Tetragonal CSiO4 from first principles

This crystal was modelled from GeSiO4 (I41md; itself made from SiO2 by substitution) by replacing Ge by C.

Method
Structure relaxed by PBEsol in the program VASP. Also run on that structure: the hybrid r2SCAN0 (VASP). Relaxed separately: the machine-learned potential SevenNet-l3i5.

Computing times, on virtual CPUs of a shared Intel Xeon server
Method | k-points | One run
PBEsol (VASP) | 6×6×6 | 53 s on 1 CPU
r2SCAN (VASP) | 6×6×6 | 2.5 min on 1 CPU
r2SCAN0 (VASP) | 3×3×3 | 3.6 min on 2 CPUs
SevenNet-l3i5 | n/a | under 1 s on 1 CPU
One run is the wall time to compute the 12-atom cell from scratch, at fixed geometry with those k-points, plus any analysis of its bands, orbitals and charges, which differs between methods.

An atom moved by 1.2 Å as the cell relaxed, so its bonds may not be those that it was built with. The cell's proportions changed by 50% as it relaxed. The formation energy's elemental references include diamond-cubic C.

Structure
The crystal is tetragonal (I41md). Its primitive cell in extended XYZ format, in Å:
12
Lattice="-2.7511 2.7511 3.7678 2.7511 -2.7511 3.7678 2.7511 2.7511 -3.7678" pbc="T T T"
O 1.167 2.751 3.1
O 0 1.167 1.216
O -1.167 2.751 3.1
O 0 4.335 1.216
O 1.42 2.751 -0.3
O 0 1.42 5.352
O 1.331 0 3.468
O 2.751 1.331 1.584
Si 2.751 0 2.599
Si 0 0 4.483
C 0 2.751 3.104
C 0 0 1.221

Stability
At 0 K, PBEsol finds no imaginary vibration at the zone centre.

Properties
Property | Method and value
Band gap (eV) | PBEsol gives 4.89, r2SCAN0 gives 8.25
Formation energy (eV/atom) | PBEsol gives −1.866, SevenNet-l3i5 gives −1.820
Volume per atom (Å³) | PBEsol gives 9.51, SevenNet-l3i5 gives 9.77
Mean static permittivity | PBEsol gives 6.1
Bulk modulus (GPa) | PBEsol gives 152, SevenNet-l3i5 gives 172
Harmonic-mean electron mass (m_e) | PBEsol gives 0.480

In PBEsol the gap is direct; the valence edge is mainly O p; the conduction edge is mainly Si s and O s.